Relaxed structures: WMoSe4

One point defect at a time was put into WMoSe4: Se vacancy (next to 3 Mo); Se-on-Mo antisite; Cu interstitial. The perfect cell has 24 atoms. Its lattice was held, and the atoms relaxed.

A neutral Cu interstitial in WMoSe4 (P-6m2), 24-atom cell, relaxed in PBE+D3(BJ) (VASP):
{"group": "P3m1", "cell": {"a": 6.56, "c": 12.768}, "sites": [["Cu", "1b", "1/3", "2/3", 0.7088], ["Mo", "1a", 0, 0, 0.003], ["Mo", "3d", 0.5033, 0.0066, 0.0047], ["Se", "1a", 0, 0, 0.35], ["Se", "1a", 0, 0, 0.6277], ["Se", "1b", "1/3", "2/3", 0.1343], ["Se", "1b", "1/3", "2/3", 0.8828], ["Se", "3d", 0.0015, 0.5008, 0.3587], ["Se", "3d", 0.3318, 0.1659, 0.1359], ["Se", "3d", 0.3337, 0.1668, 0.871], ["Se", "3d", 0.5107, 0.0214, 0.62], ["W", "1b", "1/3", "2/3", 0.491], ["W", "3d", 0.3178, 0.1589, 0.4879]]}
